Relaxed structures: SrHfO3

Biaxial strain was applied to SrHfO3 in the (001) plane. Positive strain is tensile. Indices refer to the conventional cell of the ordered crystal (Cmcm). The atoms and the rest of the lattice relaxed, so that the only stress is the imposed one.

SrHfO3 (Cmcm), relaxed in r2SCAN-L (VASP):
{"group": "Cmcm", "cell": {"a": 3.202, "b": 10.802, "c": 7.769}, "sites": [["Hf", "4a", 0, 0, 0], ["O", "4c", 0, 0.0652, 0.25], ["O", "8f", 0, 0.3766, 0.0512], ["Sr", "4c", 0, 0.2598, 0.75]]}

SrHfO3 (Cmcm), relaxed in optB88-vdW (SIESTA):
{"group": "Cmcm", "cell": {"a": 3.223, "b": 10.851, "c": 7.809}, "sites": [["Hf", "4a", 0, 0, 0], ["O", "4c", 0, 0.0654, 0.25], ["O", "8f", 0, 0.376, 0.0511], ["Sr", "4c", 0, 0.26, 0.75]]}

SrHfO3 (Cmcm), -1.5% biaxial strain in the (001) plane, relaxed in r2SCAN (our DFT code):
{"group": "Cmcm", "cell": {"a": 3.158, "b": 10.65, "c": 7.841}, "sites": [["Hf", "4a", 0, 0, 0], ["O", "4c", 0, 0.0636, 0.25], ["O", "8f", 0, 0.3743, 0.0507], ["Sr", "4c", 0, 0.2589, 0.75]]}

SrHfO3 (Cmcm), -1.5% biaxial strain in the (001) plane, relaxed in PBEsol (our DFT code):
{"group": "Cmcm", "cell": {"a": 3.146, "b": 10.579, "c": 7.809}, "sites": [["Hf", "4a", 0, 0, 0], ["O", "4c", 0, 0.0646, 0.25], ["O", "8f", 0, 0.3738, 0.0516], ["Sr", "4c", 0, 0.2592, 0.75]]}

SrHfO3 (Cmcm), -1.5% biaxial strain in the (001) plane, relaxed in r2SCAN-L (VASP):
{"group": "Cmcm", "cell": {"a": 3.154, "b": 10.64, "c": 7.834}, "sites": [["Hf", "4a", 0, 0, 0], ["O", "4c", 0, 0.0628, 0.25], ["O", "8f", 0, 0.3745, 0.0506], ["Sr", "4c", 0, 0.2588, 0.75]]}

SrHfO3 (Cmcm), -1.5% biaxial strain in the (001) plane, relaxed in optB88-vdW (SIESTA):
{"group": "Cmcm", "cell": {"a": 3.175, "b": 10.689, "c": 7.875}, "sites": [["Hf", "4a", 0, 0, 0], ["O", "4c", 0, 0.0628, 0.25], ["O", "8f", 0, 0.3738, 0.0503], ["Sr", "4c", 0, 0.259, 0.75]]}

SrHfO3 (Cmcm), +1.5% biaxial strain in the (001) plane, relaxed in r2SCAN (our DFT code):
{"group": "Cmcm", "cell": {"a": 3.254, "b": 10.974, "c": 7.719}, "sites": [["Hf", "4a", 0, 0, 0], ["O", "4c", 0, 0.0678, 0.25], ["O", "8f", 0, 0.3785, 0.0515], ["Sr", "4c", 0, 0.2613, 0.75]]}

SrHfO3 (Cmcm), +1.5% biaxial strain in the (001) plane, relaxed in PBEsol (our DFT code):
{"group": "Cmcm", "cell": {"a": 3.242, "b": 10.901, "c": 7.684}, "sites": [["Hf", "4a", 0, 0, 0], ["O", "4c", 0, 0.0692, 0.25], ["O", "8f", 0, 0.378, 0.0523], ["Sr", "4c", 0, 0.2616, 0.75]]}

SrHfO3 (Cmcm), +1.5% biaxial strain in the (001) plane, relaxed in r2SCAN-L (VASP):
{"group": "Cmcm", "cell": {"a": 3.25, "b": 10.964, "c": 7.71}, "sites": [["Hf", "4a", 0, 0, 0], ["O", "4c", 0, 0.0672, 0.25], ["O", "8f", 0, 0.3786, 0.0515], ["Sr", "4c", 0, 0.261, 0.75]]}

SrHfO3 (Cmcm), +1.5% biaxial strain in the (001) plane, relaxed in optB88-vdW (SIESTA):
{"group": "Cmcm", "cell": {"a": 3.272, "b": 11.014, "c": 7.749}, "sites": [["Hf", "4a", 0, 0, 0], ["O", "4c", 0, 0.0675, 0.25], ["O", "8f", 0, 0.378, 0.0515], ["Sr", "4c", 0, 0.2611, 0.75]]}

SrHfO3 (Cmcm), +3% biaxial strain in the (001) plane, relaxed in r2SCAN (our DFT code):
{"group": "Cmcm", "cell": {"a": 3.302, "b": 11.137, "c": 7.667}, "sites": [["Hf", "4a", 0, 0, 0], ["O", "4c", 0, 0.0694, 0.25], ["O", "8f", 0, 0.3804, 0.0514], ["Sr", "4c", 0, 0.2629, 0.75]]}

SrHfO3 (Cmcm), +3% biaxial strain in the (001) plane, relaxed in PBEsol (our DFT code):
{"group": "Cmcm", "cell": {"a": 3.289, "b": 11.062, "c": 7.63}, "sites": [["Hf", "4a", 0, 0, 0], ["O", "4c", 0, 0.0708, 0.25], ["O", "8f", 0, 0.38, 0.0522], ["Sr", "4c", 0, 0.2632, 0.75]]}

SrHfO3 (Cmcm), +3% biaxial strain in the (001) plane, relaxed in r2SCAN-L (VASP):
{"group": "Cmcm", "cell": {"a": 3.298, "b": 11.126, "c": 7.656}, "sites": [["Hf", "4a", 0, 0, 0], ["O", "4c", 0, 0.0689, 0.25], ["O", "8f", 0, 0.3805, 0.0515], ["Sr", "4c", 0, 0.2625, 0.75]]}

SrHfO3 (Cmcm), +3% biaxial strain in the (001) plane, relaxed in optB88-vdW (SIESTA):
{"group": "Cmcm", "cell": {"a": 3.32, "b": 11.177, "c": 7.693}, "sites": [["Hf", "4a", 0, 0, 0], ["O", "4c", 0, 0.0693, 0.25], ["O", "8f", 0, 0.3798, 0.0517], ["Sr", "4c", 0, 0.2625, 0.75]]}

SrHfO3 (Cmcm), +3% biaxial strain in the (001) plane, other dimensions held, relaxed in r2SCAN (our DFT code):
{"group": "Cmcm", "cell": {"a": 3.302, "b": 11.137, "c": 7.778}, "sites": [["Hf", "4a", 0, 0, 0], ["O", "4c", 0, 0.0672, 0.25], ["O", "8f", 0, 0.3802, 0.05], ["Sr", "4c", 0, 0.2638, 0.75]]}

SrHfO3 (Cmcm), +3% biaxial strain in the (001) plane, other dimensions held, relaxed in PBEsol (our DFT code):
{"group": "Cmcm", "cell": {"a": 3.289, "b": 11.062, "c": 7.744}, "sites": [["Hf", "4a", 0, 0, 0], ["O", "4c", 0, 0.0686, 0.25], ["O", "8f", 0, 0.3798, 0.0507], ["Sr", "4c", 0, 0.2642, 0.75]]}

SrHfO3 (Cmcm), +3% biaxial strain in the (001) plane, other dimensions held, relaxed in r2SCAN-L (VASP):
{"group": "Cmcm", "cell": {"a": 3.298, "b": 11.126, "c": 7.769}, "sites": [["Hf", "4a", 0, 0, 0], ["O", "4c", 0, 0.0666, 0.25], ["O", "8f", 0, 0.3804, 0.05], ["Sr", "4c", 0, 0.2634, 0.75]]}

SrHfO3 (Cmcm), +3% biaxial strain in the (001) plane, other dimensions held, relaxed in optB88-vdW (SIESTA):
{"group": "Cmcm", "cell": {"a": 3.32, "b": 11.177, "c": 7.809}, "sites": [["Hf", "4a", 0, 0, 0], ["O", "4c", 0, 0.067, 0.25], ["O", "8f", 0, 0.3796, 0.0501], ["Sr", "4c", 0, 0.2634, 0.75]]}
